Relaxed structures from a DFT study of Te on C's site in C (Fd-3m)

They can include metastable forms and reference structures, such as a clean host or a free molecule. Learned potentials proposed many of the starting structures, and made any amorphous part.

A periodic cell (C127Te, charge -1, net moment 1 μB), relaxed in HSE06:
128
Lattice="7.1195 -7.1195 0 7.1195 0 7.1195 0 -7.1195 7.1195" pbc="T T T"
C 3.176 -2.262 1.323
C 4.921 -3.977 1.351
C 1.483 -0.596 1.437
C 6.598 -5.687 1.451
C 4.039 -4.909 2.224
C 2.266 -3.141 2.22
C 7.617 -8.517 2.264
C 5.782 -6.667 2.272
C 6.717 -7.578 3.124
C 4.918 -5.799 3.139
C 8.497 -5.811 3.11
C 3.152 -4.035 3.105
C 6.724 -4.016 3.123
C 1.37 -2.262 3.129
C 4.934 -2.291 3.065
C 3.15 -0.466 3.104
C 7.61 -10.245 4.002
C 5.826 -8.468 4.006
C 9.375 -8.486 4.001
C 4.048 -6.686 4.002
C 7.607 -6.693 4.006
C 2.269 -4.909 3.994
C 5.826 -4.908 4.012
C 4.036 -3.156 3.991
C 4.779 -0.679 4.732
C 6.721 -9.353 4.894
C 4.94 -7.578 4.893
C 8.499 -7.582 4.892
C 3.186 -5.798 4.872
C 6.72 -5.801 4.896
C 10.291 -5.814 4.897
C 1.399 -3.977 4.875
C 4.945 -4.018 4.898
C 8.506 -4.034 4.888
C 3.114 -2.29 4.888
C 6.737 -2.259 4.877
C 7.678 -11.926 5.741
C 11.085 -8.56 5.749
C 2.318 -6.666 5.737
C 5.714 -0.39 5.651
C 9.381 -10.255 5.777
C 5.832 -10.234 5.787
C 4.051 -8.468 5.781
C 7.609 -8.466 5.784
C 5.83 -6.69 5.784
C 9.391 -6.694 5.781
C 4.057 -4.907 5.781
C 7.61 -4.914 5.783
C 5.835 -3.126 5.788
C 1.5 -5.683 6.551
C 8.527 -2.267 6.648
C 6.736 -11.098 6.688
C 4.941 -9.353 6.674
C 8.504 -9.353 6.673
C 3.17 -7.578 6.671
C 6.721 -7.578 6.674
C 10.285 -7.588 6.65
C 4.943 -5.8 6.673
C 8.501 -5.804 6.671
C 12.045 -5.652 6.728
C 3.171 -4.015 6.678
C 6.719 -4.023 6.671
C 10.273 -4.012 6.665
C 4.927 -2.255 6.686
Te 7.287 -14.157 7.242
C 11.183 -6.682 7.547
C 9.407 -12.018 7.553
C 5.787 -11.928 7.631
C 11.165 -10.264 7.564
C 4.046 -10.245 7.564
C 7.615 -10.23 7.569
C 2.309 -8.518 7.572
C 5.83 -8.466 7.564
C 9.393 -8.466 7.56
C 12.875 -8.51 7.65
C 4.051 -6.693 7.562
C 7.609 -6.691 7.564
C 5.829 -4.914 7.565
C 9.386 -4.911 7.558
C 7.601 -3.133 7.556
C 3.157 -5.811 8.45
C 10.277 -5.802 8.445
C 8.494 -4.023 8.448
C 8.497 -11.142 8.45
C 6.721 -9.353 8.457
C 10.278 -9.365 8.452
C 4.939 -7.582 8.452
C 8.5 -7.58 8.453
C 12.026 -7.586 8.484
C 6.718 -5.804 8.454
C 4.935 -4.033 8.459
C 6.696 -2.267 8.479
C 9.389 -13.832 9.345
C 11.168 -12.044 9.348
C 5.822 -10.256 9.334
C 9.386 -10.255 9.339
C 4.046 -8.485 9.33
C 7.606 -8.466 9.348
C 5.826 -6.695 9.346
C 9.385 -6.689 9.34
C 7.603 -4.91 9.341
C 7.598 -12.018 9.362
C 12.942 -10.265 9.353
C 11.148 -8.466 9.353
C 10.28 -11.147 10.233
C 8.501 -9.365 10.23
C 12.054 -9.359 10.234
C 6.698 -7.588 10.239
C 10.277 -7.581 10.23
C 4.944 -5.814 10.245
C 8.492 -5.802 10.23
C 6.712 -4.013 10.227
C 5.793 -8.563 11.04
C 11.148 -13.843 11.105
C 9.394 -12.045 11.122
C 12.953 -11.998 11.112
C 7.612 -10.267 11.119
C 11.167 -10.245 11.122
C 9.399 -8.466 11.103
C 7.593 -6.682 11.139
C 12.057 -11.121 12.01
C 10.281 -9.359 12.007
C 8.53 -7.585 11.979
C 6.778 -5.653 11.999
C 7.691 -8.506 12.828
C 11.156 -11.997 12.907
C 9.397 -10.265 12.898
C 13.103 -13.372 13.057

A periodic cell (C127Te, charge -2), relaxed in HSE06:
128
Lattice="7.1195 -7.1195 0 7.1195 0 7.1195 0 -7.1195 7.1195" pbc="T T T"
C 4.923 -3.975 1.349
C 3.175 -2.261 1.322
C 1.493 -0.587 1.443
C 6.605 -5.669 1.453
C 4.039 -4.908 2.22
C 2.264 -3.141 2.218
C 7.616 -8.514 2.255
C 5.787 -6.661 2.262
C 6.718 -7.575 3.115
C 4.919 -5.798 3.134
C 8.5 -5.811 3.112
C 3.152 -4.035 3.104
C 6.727 -4.014 3.126
C 1.368 -2.261 3.125
C 4.935 -2.297 3.065
C 3.159 -0.468 3.114
C 7.611 -10.243 3.999
C 5.827 -8.466 4.001
C 9.375 -8.49 4.002
C 4.047 -6.685 3.999
C 7.608 -6.693 4.004
C 2.267 -4.908 3.994
C 5.825 -4.909 4.01
C 4.034 -3.159 3.99
C 4.793 -0.693 4.757
C 6.722 -9.35 4.891
C 4.939 -7.577 4.891
C 8.501 -7.583 4.891
C 3.184 -5.799 4.871
C 6.72 -5.802 4.894
C 10.299 -5.818 4.903
C 1.398 -3.976 4.876
C 4.943 -4.022 4.896
C 8.508 -4.036 4.889
C 3.11 -2.3 4.887
C 6.732 -2.266 4.874
C 7.679 -11.919 5.744
C 11.083 -8.569 5.743
C 2.312 -6.663 5.74
C 5.72 -0.395 5.682
C 9.379 -10.258 5.774
C 5.832 -10.231 5.786
C 4.049 -8.466 5.78
C 7.61 -8.465 5.784
C 5.829 -6.691 5.783
C 9.394 -6.697 5.781
C 4.055 -4.91 5.78
C 7.611 -4.917 5.783
C 5.829 -3.137 5.785
C 10.292 -7.59 6.647
C 1.498 -5.676 6.557
C 8.521 -2.267 6.643
C 6.737 -11.092 6.689
C 4.94 -9.351 6.674
C 8.505 -9.353 6.673
C 3.166 -7.576 6.67
C 6.721 -7.579 6.674
C 4.942 -5.803 6.673
C 8.503 -5.805 6.671
C 12.055 -5.646 6.728
C 3.168 -4.018 6.68
C 6.717 -4.027 6.67
C 10.276 -4.012 6.665
C 4.913 -2.274 6.68
Te 7.28 -14.15 7.238
C 11.192 -6.682 7.534
C 9.406 -12.017 7.553
C 5.789 -11.92 7.632
C 11.162 -10.273 7.561
C 4.046 -10.244 7.566
C 7.615 -10.227 7.57
C 2.306 -8.516 7.572
C 5.83 -8.466 7.566
C 9.395 -8.465 7.559
C 12.866 -8.492 7.601
C 4.051 -6.694 7.563
C 7.61 -6.692 7.565
C 5.829 -4.917 7.565
C 9.387 -4.91 7.558
C 7.599 -3.132 7.552
C 10.278 -5.799 8.443
C 8.492 -4.023 8.445
C 8.498 -11.14 8.452
C 6.72 -9.352 8.46
C 10.278 -9.365 8.45
C 4.939 -7.583 8.456
C 8.5 -7.58 8.454
C 12.031 -7.581 8.463
C 3.159 -5.812 8.454
C 6.718 -5.806 8.456
C 4.935 -4.036 8.459
C 6.691 -2.267 8.464
C 5.82 -10.258 9.336
C 9.386 -10.254 9.341
C 12.943 -10.263 9.347
C 4.048 -8.489 9.332
C 11.152 -8.462 9.344
C 9.385 -6.686 9.339
C 7.603 -4.91 9.341
C 9.399 -13.836 9.354
C 7.597 -12.012 9.365
C 11.17 -12.047 9.353
C 7.603 -8.465 9.352
C 5.826 -6.697 9.352
C 10.282 -11.147 10.235
C 8.499 -9.365 10.232
C 12.055 -9.356 10.229
C 6.693 -7.589 10.249
C 10.277 -7.58 10.227
C 8.491 -5.801 10.232
C 6.711 -4.011 10.227
C 4.949 -5.82 10.255
C 5.786 -8.564 11.047
C 11.161 -13.857 11.121
C 9.399 -12.047 11.125
C 12.957 -11.996 11.117
C 7.609 -10.27 11.122
C 11.168 -10.242 11.121
C 9.394 -8.463 11.104
C 7.583 -6.682 11.149
C 12.059 -11.118 12.011
C 10.279 -9.357 12.007
C 8.518 -7.583 11.984
C 6.78 -5.647 12.011
C 7.664 -8.493 12.828
C 11.162 -11.995 12.912
C 9.396 -10.265 12.898
C 13.107 -13.382 13.055

A periodic cell (C127Te), relaxed in HSE06:
128
Lattice="7.1195 -7.1195 0 7.1195 0 7.1195 0 -7.1195 7.1195" pbc="T T T"
C 4.85 -3.954 1.346
C 3.135 -2.244 1.33
C 1.532 -0.599 1.481
C 6.461 -5.5 1.608
C 3.983 -4.88 2.237
C 2.222 -3.119 2.229
C 7.584 -8.483 2.256
C 5.727 -6.625 2.297
C 6.679 -7.546 3.121
C 8.45 -5.775 3.131
C 3.105 -4.001 3.117
C 1.335 -2.245 3.138
C 4.889 -2.217 3.113
C 3.132 -0.437 3.135
C 4.85 -5.768 3.162
C 6.674 -3.956 3.16
C 7.565 -10.231 4.007
C 9.341 -8.453 4.013
C 5.786 -8.447 4.007
C 3.996 -6.666 4.014
C 7.563 -6.666 4.014
C 2.221 -4.888 4.001
C 5.771 -4.88 4.026
C 3.997 -3.111 4.007
C 6.676 -9.339 4.897
C 4.897 -7.559 4.896
C 8.454 -7.56 4.899
C 3.133 -5.785 4.878
C 6.672 -5.777 4.902
C 10.236 -5.783 4.898
C 1.335 -3.977 4.876
C 4.889 -4.005 4.901
C 8.455 -4.004 4.897
C 6.674 -2.266 4.854
C 3.105 -2.221 4.896
C 4.85 -0.454 4.852
C 7.584 -11.978 5.758
C 5.786 -10.227 5.789
C 9.342 -10.223 5.785
C 4.011 -8.452 5.785
C 11.103 -8.462 5.777
C 7.563 -8.448 5.788
C 2.272 -6.658 5.752
C 5.785 -6.67 5.788
C 9.342 -6.671 5.788
C 4.008 -4.889 5.787
C 7.563 -4.894 5.788
C 5.771 -3.132 5.777
C 6.461 -0.722 6.406
C 1.532 -5.624 6.532
C 6.678 -11.11 6.69
C 4.897 -9.34 6.678
C 8.454 -9.335 6.678
C 3.134 -7.561 6.677
C 6.675 -7.559 6.677
C 10.23 -7.563 6.675
C 4.9 -5.78 6.676
C 8.455 -5.782 6.677
C 12.012 -5.792 6.687
C 3.135 -3.978 6.684
C 6.672 -4.009 6.673
C 10.236 -4.005 6.678
C 4.85 -2.268 6.668
C 8.452 -2.242 6.669
C 12.845 -8.525 7.525
Te 7.395 -13.79 7.567
C 9.395 -11.968 7.558
C 5.725 -11.936 7.608
C 3.996 -10.224 7.57
C 7.563 -10.219 7.572
C 11.115 -10.237 7.564
C 2.275 -8.493 7.575
C 5.785 -8.448 7.567
C 9.342 -8.448 7.567
C 4.013 -6.671 7.567
C 7.563 -6.671 7.567
C 11.116 -6.671 7.567
C 5.785 -4.894 7.566
C 9.342 -4.893 7.566
C 7.563 -3.123 7.562
C 12.012 -7.55 8.447
C 6.678 -2.232 8.443
C 8.453 -11.099 8.464
C 6.672 -9.333 8.46
C 10.236 -9.337 8.456
C 4.9 -7.562 8.457
C 8.455 -7.56 8.457
C 3.134 -5.781 8.457
C 6.675 -5.782 8.456
C 10.23 -5.779 8.459
C 4.897 -4.002 8.456
C 8.454 -4.007 8.456
C 11.131 -12.01 9.349
C 9.347 -10.222 9.349
C 12.906 -10.234 9.345
C 4.008 -8.453 9.346
C 7.563 -8.448 9.346
C 11.125 -8.447 9.344
C 5.785 -6.672 9.345
C 9.342 -6.671 9.346
C 7.563 -4.894 9.345
C 9.392 -13.803 9.382
C 7.541 -11.928 9.426
C 5.771 -10.21 9.356
C 10.238 -11.12 10.237
C 8.455 -9.338 10.237
C 12.02 -9.338 10.234
C 6.672 -7.564 10.231
C 10.236 -7.559 10.235
C 4.897 -5.783 10.237
C 8.454 -5.782 10.234
C 6.676 -4.003 10.236
C 11.115 -13.795 11.119
C 9.346 -12.01 11.131
C 12.906 -12.014 11.127
C 7.559 -10.231 11.126
C 11.128 -10.231 11.127
C 5.771 -8.462 11.107
C 9.346 -8.451 11.122
C 7.563 -6.676 11.119
C 12.02 -11.124 12.019
C 10.238 -9.342 12.016
C 8.45 -7.566 12.003
C 6.679 -5.796 12.013
C 12.846 -13.837 12.836
C 7.541 -8.534 12.827
C 11.125 -12.015 12.909
C 9.347 -10.239 12.904

A periodic cell (C127Te, charge +2), relaxed in DD-RSH-CAM:
128
Lattice="7.1195 -7.1195 0 7.1195 0 7.1195 0 -7.1195 7.1195" pbc="T T T"
C 4.865 -3.974 1.334
C 3.148 -2.257 1.336
C 6.488 -5.602 1.517
C 1.522 -0.636 1.525
C 3.992 -4.892 2.225
C 2.228 -3.129 2.227
C 7.574 -8.514 2.283
C 5.726 -6.666 2.281
C 6.676 -7.565 3.134
C 4.865 -5.783 3.144
C 8.455 -5.787 3.133
C 3.117 -4.006 3.112
C 6.675 -3.974 3.144
C 1.34 -2.257 3.145
C 4.898 -2.225 3.112
C 3.148 -0.449 3.145
C 7.563 -10.234 4.003
C 5.78 -8.458 4.009
C 9.348 -8.458 4.017
C 4.004 -6.675 4.002
C 7.564 -6.676 4.017
C 2.228 -4.891 3.988
C 5.782 -4.892 4.016
C 4.006 -3.115 4.003
C 6.676 -9.343 4.895
C 4.897 -7.564 4.895
C 8.457 -7.566 4.901
C 3.148 -5.782 4.861
C 6.675 -5.784 4.9
C 10.233 -5.786 4.894
C 1.34 -3.973 4.86
C 4.898 -4.005 4.893
C 8.454 -4.007 4.895
C 6.675 -2.256 4.862
C 3.117 -2.225 4.893
C 4.865 -0.447 4.861
C 7.574 -11.955 5.722
C 2.283 -6.661 5.722
C 5.78 -10.228 5.779
C 9.348 -10.221 5.779
C 4.009 -8.458 5.779
C 7.562 -8.452 5.785
C 11.111 -8.457 5.779
C 5.787 -6.676 5.785
C 9.341 -6.674 5.785
C 4.019 -4.891 5.779
C 7.565 -4.897 5.785
C 5.782 -3.128 5.78
C 1.523 -5.594 6.48
C 6.488 -0.627 6.488
C 6.675 -11.104 6.671
C 4.897 -9.342 6.673
C 8.457 -9.337 6.671
C 3.136 -7.564 6.674
C 6.677 -7.564 6.674
C 10.228 -7.566 6.671
C 4.904 -5.784 6.671
C 8.454 -5.786 6.674
C 11.994 -5.785 6.672
C 3.148 -3.973 6.669
C 6.675 -4.012 6.672
C 10.233 -4.007 6.673
C 4.865 -2.256 6.671
C 8.455 -2.245 6.674
C 9.403 -11.955 7.548
Te 7.572 -13.794 7.562
C 5.725 -11.957 7.571
C 4.004 -10.235 7.562
C 7.563 -10.221 7.561
C 11.124 -10.234 7.562
C 2.283 -8.514 7.577
C 5.786 -8.452 7.561
C 9.341 -8.452 7.563
C 12.845 -8.512 7.553
C 4.019 -6.675 7.562
C 7.564 -6.675 7.562
C 11.11 -6.675 7.562
C 5.787 -4.897 7.563
C 9.341 -4.898 7.561
C 7.564 -3.129 7.563
C 8.454 -11.105 8.45
C 6.675 -9.337 8.453
C 10.233 -9.343 8.451
C 4.904 -7.566 8.453
C 8.454 -7.563 8.451
C 11.994 -7.565 8.452
C 3.136 -5.786 8.451
C 6.677 -5.786 8.451
C 10.228 -5.784 8.453
C 4.898 -4.007 8.451
C 8.457 -4.013 8.453
C 6.676 -2.246 8.453
C 11.129 -12.012 9.345
C 5.782 -10.222 9.345
C 9.346 -10.229 9.344
C 12.9 -10.241 9.345
C 4.019 -8.459 9.346
C 7.565 -8.452 9.339
C 11.116 -8.458 9.345
C 5.787 -6.674 9.339
C 9.341 -6.676 9.339
C 7.563 -4.897 9.339
C 9.403 -13.808 9.402
C 7.551 -11.956 9.401
C 10.235 -11.124 10.232
C 8.454 -9.343 10.23
C 12.014 -9.345 10.233
C 6.675 -7.565 10.224
C 10.233 -7.564 10.23
C 4.897 -5.786 10.229
C 8.457 -5.783 10.224
C 6.677 -4.007 10.23
C 11.124 -13.794 11.123
C 9.346 -12.012 11.128
C 12.899 -12.011 11.115
C 7.564 -10.234 11.122
C 11.122 -10.235 11.122
C 5.782 -8.457 11.109
C 9.346 -8.457 11.116
C 7.564 -6.674 11.107
C 12.014 -11.124 12.011
C 10.235 -9.345 12.012
C 8.454 -7.563 11.991
C 6.676 -5.784 11.99
C 12.845 -13.803 12.844
C 7.552 -8.512 12.843
C 11.116 -12.011 12.898
C 9.346 -10.24 12.899

A periodic cell (C127Te, charge +1, net moment 1 μB), relaxed in DD-RSH-CAM:
128
Lattice="7.1195 -7.1195 0 7.1195 0 7.1195 0 -7.1195 7.1195" pbc="T T T"
C 4.858 -3.96 1.343
C 3.139 -2.248 1.336
C 1.531 -0.618 1.513
C 6.477 -5.502 1.587
C 3.987 -4.882 2.236
C 2.222 -3.123 2.231
C 7.581 -8.501 2.278
C 5.728 -6.628 2.293
C 6.678 -7.549 3.133
C 8.454 -5.775 3.139
C 3.108 -4.002 3.119
C 1.334 -2.252 3.148
C 4.892 -2.218 3.114
C 3.138 -0.441 3.144
C 4.857 -5.769 3.161
C 6.677 -3.957 3.161
C 7.56 -10.233 4.01
C 9.342 -8.455 4.019
C 5.782 -8.447 4.009
C 3.995 -6.666 4.014
C 7.563 -6.666 4.021
C 2.219 -4.89 4
C 5.775 -4.881 4.027
C 3.998 -3.112 4.008
C 6.674 -9.337 4.898
C 4.894 -7.558 4.899
C 8.455 -7.56 4.904
C 3.128 -5.784 4.88
C 6.672 -5.777 4.906
C 10.238 -5.782 4.9
C 1.328 -3.98 4.876
C 4.89 -4.005 4.901
C 8.456 -4.003 4.899
C 6.677 -2.265 4.853
C 3.108 -2.223 4.898
C 4.859 -0.447 4.856
C 7.565 -11.968 5.744
C 2.256 -6.664 5.746
C 5.78 -10.223 5.786
C 9.338 -10.224 5.786
C 4.006 -8.451 5.785
C 11.107 -8.459 5.779
C 7.561 -8.447 5.79
C 5.783 -6.67 5.79
C 9.343 -6.67 5.79
C 4.004 -4.892 5.787
C 7.564 -4.894 5.789
C 5.775 -3.131 5.777
C 6.481 -0.689 6.401
C 1.472 -5.635 6.529
C 6.672 -11.098 6.684
C 4.894 -9.337 6.678
C 8.454 -9.333 6.677
C 3.126 -7.561 6.678
C 6.674 -7.558 6.678
C 10.233 -7.562 6.675
C 4.896 -5.781 6.677
C 8.455 -5.782 6.678
C 12.015 -5.789 6.685
C 3.128 -3.984 6.68
C 6.672 -4.01 6.673
C 10.238 -4.005 6.678
C 4.858 -2.265 6.665
C 8.454 -2.243 6.67
C 12.848 -8.517 7.524
Te 7.445 -13.83 7.608
C 9.376 -11.97 7.56
C 5.728 -11.934 7.599
C 3.998 -10.226 7.57
C 7.561 -10.215 7.57
C 11.114 -10.238 7.562
C 2.276 -8.502 7.579
C 5.783 -8.447 7.566
C 9.343 -8.447 7.566
C 4.01 -6.671 7.567
C 7.563 -6.67 7.566
C 11.12 -6.669 7.565
C 5.783 -4.894 7.566
C 9.343 -4.894 7.566
C 7.564 -3.125 7.562
C 12.017 -7.548 8.444
C 6.678 -2.237 8.445
C 8.451 -11.096 8.463
C 6.672 -9.331 8.459
C 10.237 -9.336 8.454
C 4.897 -7.561 8.457
C 8.455 -7.559 8.454
C 3.126 -5.783 8.457
C 6.674 -5.782 8.454
C 10.233 -5.779 8.458
C 4.894 -4.003 8.454
C 8.455 -4.008 8.456
C 11.125 -12.008 9.346
C 9.348 -10.22 9.347
C 12.902 -10.233 9.343
C 4.01 -8.453 9.349
C 7.563 -8.447 9.343
C 11.128 -8.446 9.342
C 5.783 -6.671 9.342
C 9.343 -6.671 9.342
C 7.561 -4.894 9.342
C 9.395 -13.803 9.398
C 7.548 -11.925 9.424
C 5.776 -10.211 9.356
C 10.236 -11.118 10.236
C 8.455 -9.338 10.233
C 12.018 -9.337 10.232
C 6.672 -7.564 10.226
C 10.237 -7.558 10.232
C 4.894 -5.782 10.232
C 8.454 -5.782 10.229
C 6.674 -4.002 10.232
C 11.118 -13.793 11.122
C 9.348 -12.008 11.134
C 12.9 -12.01 11.118
C 7.562 -10.23 11.126
C 11.126 -10.229 11.124
C 5.776 -8.46 11.107
C 9.348 -8.452 11.116
C 7.561 -6.674 11.11
C 12.017 -11.12 12.016
C 10.236 -9.34 12.014
C 8.452 -7.567 11.992
C 6.672 -5.788 11.994
C 12.848 -13.822 12.831
C 7.549 -8.528 12.82
C 11.128 -12.012 12.907
C 9.348 -10.239 12.903

A periodic cell (C127Te), relaxed in DD-RSH-CAM:
128
Lattice="7.1195 -7.1195 0 7.1195 0 7.1195 0 -7.1195 7.1195" pbc="T T T"
C 3.129 -2.24 1.334
C 4.858 -3.949 1.353
C 1.507 -0.594 1.489
C 6.466 -5.444 1.643
C 3.987 -4.875 2.243
C 2.219 -3.119 2.231
C 7.576 -8.49 2.267
C 5.729 -6.6 2.306
C 6.677 -7.54 3.133
C 8.457 -5.769 3.142
C 3.104 -4 3.12
C 1.328 -2.247 3.143
C 4.89 -2.216 3.112
C 3.129 -0.438 3.136
C 4.857 -5.756 3.172
C 6.684 -3.947 3.171
C 7.559 -10.233 4.009
C 9.338 -8.455 4.015
C 5.784 -8.443 4.009
C 3.993 -6.662 4.02
C 7.566 -6.662 4.022
C 2.215 -4.89 4.003
C 5.774 -4.873 4.034
C 3.996 -3.112 4.008
C 6.684 -2.275 4.843
C 4.859 -0.457 4.846
C 6.674 -9.335 4.899
C 4.894 -7.556 4.9
C 8.456 -7.558 4.904
C 3.119 -5.786 4.887
C 6.674 -5.774 4.907
C 10.247 -5.784 4.903
C 1.321 -3.984 4.88
C 4.888 -4.007 4.903
C 8.461 -4.004 4.899
C 3.104 -2.224 4.896
C 7.56 -11.978 5.754
C 5.783 -10.223 5.791
C 9.334 -10.227 5.786
C 11.107 -8.466 5.772
C 4.005 -8.449 5.786
C 7.563 -8.446 5.79
C 2.243 -6.666 5.756
C 5.783 -6.668 5.791
C 9.35 -6.671 5.791
C 3.999 -4.893 5.789
C 7.567 -4.894 5.789
C 5.774 -3.138 5.769
C 6.472 -0.744 6.344
C 1.449 -5.655 6.55
C 6.672 -11.098 6.694
C 4.893 -9.335 6.68
C 8.455 -9.333 6.68
C 3.119 -7.561 6.679
C 6.675 -7.558 6.679
C 10.243 -7.563 6.675
C 4.894 -5.782 6.678
C 8.461 -5.782 6.678
C 12.044 -5.8 6.696
C 3.119 -3.991 6.682
C 6.674 -4.012 6.67
C 10.247 -4.007 6.68
C 4.857 -2.276 6.653
C 8.458 -2.246 6.664
C 12.849 -8.53 7.496
Te 7.347 -13.83 7.608
C 9.362 -11.98 7.562
C 5.732 -11.92 7.629
C 3.996 -10.22 7.575
C 7.563 -10.214 7.574
C 11.112 -10.244 7.558
C 2.263 -8.492 7.578
C 5.783 -8.445 7.568
C 9.35 -8.446 7.566
C 4.005 -6.671 7.567
C 7.567 -6.67 7.566
C 11.137 -6.67 7.565
C 5.783 -4.895 7.564
C 9.351 -4.895 7.567
C 7.566 -3.126 7.558
C 12.045 -7.538 8.434
C 6.677 -2.238 8.435
C 8.454 -11.094 8.47
C 6.673 -9.328 8.463
C 10.245 -9.334 8.452
C 4.895 -7.56 8.456
C 8.461 -7.559 8.454
C 3.119 -5.783 8.457
C 6.675 -5.783 8.453
C 10.243 -5.779 8.459
C 4.894 -4.005 8.451
C 8.457 -4.009 8.454
C 11.125 -12.01 9.345
C 9.354 -10.217 9.347
C 12.904 -10.233 9.338
C 4.004 -8.451 9.347
C 7.567 -8.447 9.343
C 11.141 -8.442 9.338
C 5.783 -6.672 9.341
C 9.35 -6.67 9.342
C 7.563 -4.895 9.342
C 9.383 -13.802 9.388
C 7.552 -11.91 9.438
C 5.774 -10.203 9.364
C 10.241 -11.118 10.237
C 8.46 -9.337 10.233
C 12.023 -9.335 10.23
C 6.673 -7.567 10.224
C 10.246 -7.556 10.23
C 4.893 -5.784 10.231
C 8.455 -5.784 10.229
C 6.675 -4.004 10.231
C 11.116 -13.798 11.117
C 9.354 -12.009 11.138
C 12.902 -12.015 11.119
C 7.566 -10.231 11.127
C 11.132 -10.229 11.125
C 5.775 -8.468 11.1
C 9.354 -8.451 11.113
C 7.564 -6.678 11.11
C 12.023 -11.123 12.019
C 10.241 -9.342 12.013
C 8.454 -7.574 11.99
C 6.672 -5.798 11.994
C 12.853 -13.851 12.817
C 7.553 -8.543 12.805
C 11.144 -12.018 12.913
C 9.355 -10.243 12.904

A periodic cell (C127Te, charge -1, net moment 1 μB), relaxed in DD-RSH-CAM:
128
Lattice="7.1195 -7.1195 0 7.1195 0 7.1195 0 -7.1195 7.1195" pbc="T T T"
C 3.177 -2.262 1.323
C 6.598 -5.689 1.45
C 4.922 -3.977 1.35
C 1.481 -0.596 1.435
C 4.04 -4.909 2.224
C 2.266 -3.141 2.221
C 7.617 -8.518 2.265
C 5.782 -6.667 2.273
C 6.718 -7.578 3.124
C 4.918 -5.799 3.14
C 8.496 -5.811 3.109
C 3.153 -4.035 3.106
C 6.724 -4.015 3.123
C 1.37 -2.262 3.129
C 4.935 -2.29 3.066
C 3.149 -0.465 3.103
C 7.61 -10.245 4.002
C 5.826 -8.468 4.006
C 9.375 -8.485 4.001
C 4.048 -6.686 4.003
C 7.606 -6.693 4.006
C 2.27 -4.909 3.994
C 5.826 -4.907 4.012
C 4.037 -3.155 3.992
C 4.779 -0.676 4.733
C 6.721 -9.353 4.894
C 4.94 -7.578 4.894
C 8.499 -7.582 4.892
C 3.186 -5.799 4.872
C 6.72 -5.801 4.896
C 10.291 -5.814 4.897
C 1.399 -3.977 4.876
C 4.945 -4.017 4.898
C 8.506 -4.034 4.888
C 3.114 -2.29 4.889
C 6.737 -2.256 4.879
C 5.714 -0.389 5.65
C 7.678 -11.927 5.74
C 11.086 -8.559 5.749
C 2.318 -6.665 5.737
C 9.381 -10.255 5.776
C 5.832 -10.234 5.787
C 4.051 -8.468 5.781
C 7.609 -8.466 5.785
C 5.83 -6.69 5.785
C 9.39 -6.694 5.781
C 4.058 -4.907 5.781
C 7.61 -4.914 5.783
C 5.836 -3.125 5.789
C 10.285 -7.587 6.65
C 1.498 -5.685 6.551
C 8.528 -2.268 6.648
C 6.736 -11.098 6.688
C 4.941 -9.353 6.674
C 8.504 -9.353 6.673
C 3.171 -7.577 6.671
C 6.721 -7.578 6.674
C 4.943 -5.8 6.674
C 8.501 -5.803 6.671
C 12.045 -5.652 6.727
C 3.171 -4.014 6.678
C 6.719 -4.023 6.672
C 10.274 -4.013 6.665
C 4.929 -2.253 6.686
Te 7.284 -14.159 7.238
C 11.184 -6.683 7.547
C 9.406 -12.018 7.551
C 5.786 -11.928 7.631
C 11.166 -10.263 7.563
C 4.047 -10.246 7.565
C 7.614 -10.23 7.569
C 2.31 -8.519 7.572
C 5.83 -8.466 7.564
C 9.393 -8.466 7.56
C 4.051 -6.692 7.562
C 7.608 -6.691 7.564
C 5.829 -4.914 7.565
C 9.386 -4.911 7.558
C 7.602 -3.133 7.556
C 12.876 -8.51 7.653
C 8.497 -11.142 8.45
C 3.157 -5.811 8.449
C 10.278 -5.802 8.445
C 8.495 -4.024 8.448
C 6.721 -9.353 8.457
C 10.278 -9.364 8.452
C 4.939 -7.582 8.452
C 8.5 -7.58 8.453
C 12.026 -7.586 8.485
C 6.718 -5.804 8.454
C 4.935 -4.033 8.458
C 6.696 -2.268 8.481
C 9.388 -13.833 9.343
C 11.167 -12.044 9.347
C 5.821 -10.256 9.334
C 9.386 -10.255 9.339
C 4.046 -8.485 9.33
C 7.605 -8.466 9.348
C 5.826 -6.695 9.346
C 9.385 -6.689 9.34
C 7.603 -4.911 9.341
C 7.597 -12.018 9.361
C 12.943 -10.266 9.354
C 11.148 -8.465 9.353
C 10.28 -11.147 10.232
C 8.501 -9.365 10.23
C 12.054 -9.359 10.234
C 6.697 -7.588 10.239
C 10.277 -7.581 10.23
C 4.944 -5.814 10.244
C 8.492 -5.802 10.231
C 6.712 -4.013 10.228
C 5.793 -8.562 11.04
C 11.147 -13.843 11.104
C 9.393 -12.044 11.121
C 12.953 -11.999 11.112
C 7.611 -10.266 11.12
C 11.166 -10.245 11.122
C 9.399 -8.466 11.102
C 7.592 -6.683 11.139
C 12.057 -11.121 12.01
C 10.281 -9.359 12.008
C 8.531 -7.585 11.979
C 6.777 -5.653 12
C 7.695 -8.506 12.83
C 11.156 -11.998 12.908
C 9.398 -10.266 12.898
C 13.102 -13.371 13.056
